Relaxed structures: RbMgCrF6

The amount of K in RbMgCrF6 was varied, by putting it in place of one Rb atom in cells of 54 and 36 atoms. In each cell the atoms and the lattice relaxed.

K substituting for Rb in RbMgCrF6 (P312), 16.7% K, spin-polarized, relaxed in HSE06:
{"group": "R32", "cell": {"a": 9.097, "c": 36.473}, "sites": [["Cr", "18f", 0.0003, 0.3328, 0.9174], ["F", "18f", 0.081, 0.5341, 0.0536], ["F", "18f", 0.0811, 0.534, 0.8883], ["F", "18f", 0.0815, 0.5349, 0.2219], ["F", "18f", 0.0816, 0.5351, 0.3871], ["F", "18f", 0.0819, 0.5351, 0.555], ["F", "18f", 0.084, 0.5355, 0.72], ["K", "3a", 0, 0, 0], ["Mg", "18f", 0.0001, 0.6665, 0.7492], ["Rb", "3b", 0, 0, 0.5], ["Rb", "6c", 0, 0, 0.1668], ["Rb", "6c", 0, 0, 0.3333]]}

K substituting for Rb in RbMgCrF6 (P312), 16.7% K, spin-polarized, relaxed in PBEsol:
{"group": "R32", "cell": {"a": 9.054, "c": 36.1}, "sites": [["Cr", "18f", 0.0003, 0.3328, 0.9174], ["F", "18f", 0.0821, 0.5344, 0.0532], ["F", "18f", 0.0823, 0.5344, 0.8879], ["F", "18f", 0.0827, 0.5354, 0.3866], ["F", "18f", 0.0828, 0.5352, 0.2214], ["F", "18f", 0.0831, 0.5354, 0.5545], ["F", "18f", 0.0854, 0.536, 0.7196], ["K", "3a", 0, 0, 0], ["Mg", "18f", 0.0001, 0.6664, 0.7492], ["Rb", "3b", 0, 0, 0.5], ["Rb", "6c", 0, 0, 0.1668], ["Rb", "6c", 0, 0, 0.3333]]}

K substituting for Rb in RbMgCrF6 (P312), 16.7% K, spin-polarized, relaxed in r2SCAN:
{"group": "R32", "cell": {"a": 9.037, "c": 36.324}, "sites": [["Cr", "18f", 0.0003, 0.3328, 0.9175], ["F", "18f", 0.0822, 0.5353, 0.0533], ["F", "18f", 0.0825, 0.5353, 0.8881], ["F", "18f", 0.083, 0.5365, 0.3868], ["F", "18f", 0.083, 0.5362, 0.2217], ["F", "18f", 0.0834, 0.5364, 0.5547], ["F", "18f", 0.0856, 0.537, 0.7197], ["K", "3a", 0, 0, 0], ["Mg", "18f", 0.0001, 0.6664, 0.7492], ["Rb", "3b", 0, 0, 0.5], ["Rb", "6c", 0, 0, 0.1668], ["Rb", "6c", 0, 0, 0.3333]]}

K substituting for Rb in RbMgCrF6 (P312), 25% K, spin-polarized, relaxed in HSE06:
{"group": "C2", "cell": {"a": 13.196, "b": 9.095, "c": 10.502, "beta": 113.48}, "sites": [["Cr", "4c", 0.2483, 0.1662, 0.3737], ["Cr", "4c", 0.2496, 0.6671, 0.1237], ["F", "4c", 0.1602, 0.1846, 0.1785], ["F", "4c", 0.1609, 0.809, 0.1685], ["F", "4c", 0.1615, 0.0052, 0.3918], ["F", "4c", 0.162, 0.3076, 0.4218], ["F", "4c", 0.1621, 0.0069, 0.8939], ["F", "4c", 0.1623, 0.5064, 0.1411], ["F", "4c", 0.1628, 0.3088, 0.9211], ["F", "4c", 0.1629, 0.686, 0.929], ["F", "4c", 0.1633, 0.6852, 0.4315], ["F", "4c", 0.164, 0.1859, 0.6814], ["F", "4c", 0.1643, 0.506, 0.6442], ["F", "4c", 0.1647, 0.8084, 0.6722], ["K", "2a", 0, 0, 0], ["Mg", "4c", 0.2488, 0.833, 0.3738], ["Mg", "4c", 0.2493, 0.3337, 0.1245], ["Rb", "2b", 0, 0, 0.5], ["Rb", "4c", 0, 0.5001, 0.2503]]}

K substituting for Rb in RbMgCrF6 (P312), 25% K, spin-polarized, relaxed in PBEsol:
{"group": "C2", "cell": {"a": 13.075, "b": 9.052, "c": 10.453, "beta": 113.59}, "sites": [["Cr", "4c", 0.2483, 0.1662, 0.3737], ["Cr", "4c", 0.2495, 0.6671, 0.1236], ["F", "4c", 0.1589, 0.1836, 0.1775], ["F", "4c", 0.1596, 0.8098, 0.1671], ["F", "4c", 0.1602, 0.0055, 0.3918], ["F", "4c", 0.1607, 0.3083, 0.4206], ["F", "4c", 0.1609, 0.5067, 0.1412], ["F", "4c", 0.1609, 0.0071, 0.8943], ["F", "4c", 0.1614, 0.3095, 0.9197], ["F", "4c", 0.1615, 0.685, 0.9281], ["F", "4c", 0.162, 0.6841, 0.4306], ["F", "4c", 0.1626, 0.1847, 0.6806], ["F", "4c", 0.163, 0.5063, 0.6444], ["F", "4c", 0.1633, 0.8092, 0.6708], ["K", "2a", 0, 0, 0], ["Mg", "4c", 0.2488, 0.8329, 0.3737], ["Mg", "4c", 0.2493, 0.3337, 0.1245], ["Rb", "2b", 0, 0.0001, 0.5], ["Rb", "4c", 0.0001, 0.5, 0.2503]]}

K substituting for Rb in RbMgCrF6 (P312), 25% K, spin-polarized, relaxed in r2SCAN:
{"group": "C2", "cell": {"a": 13.135, "b": 9.035, "c": 10.433, "beta": 113.43}, "sites": [["Cr", "4c", 0.2481, 0.1662, 0.3736], ["Cr", "4c", 0.2495, 0.6671, 0.1235], ["F", "4c", 0.1592, 0.184, 0.1769], ["F", "4c", 0.16, 0.8103, 0.1677], ["F", "4c", 0.1607, 0.0046, 0.3923], ["F", "4c", 0.1612, 0.3088, 0.4217], ["F", "4c", 0.1614, 0.0062, 0.8947], ["F", "4c", 0.1614, 0.5058, 0.1414], ["F", "4c", 0.1621, 0.3102, 0.9206], ["F", "4c", 0.1623, 0.6851, 0.9275], ["F", "4c", 0.1626, 0.6844, 0.4303], ["F", "4c", 0.1634, 0.1851, 0.6803], ["F", "4c", 0.1638, 0.5055, 0.6451], ["F", "4c", 0.1642, 0.8099, 0.6717], ["K", "2a", 0, 0, 0], ["Mg", "4c", 0.2487, 0.8329, 0.3735], ["Mg", "4c", 0.2492, 0.3337, 0.1245], ["Rb", "2b", 0, 0.0001, 0.5], ["Rb", "4c", 0.0001, 0.5, 0.2503]]}
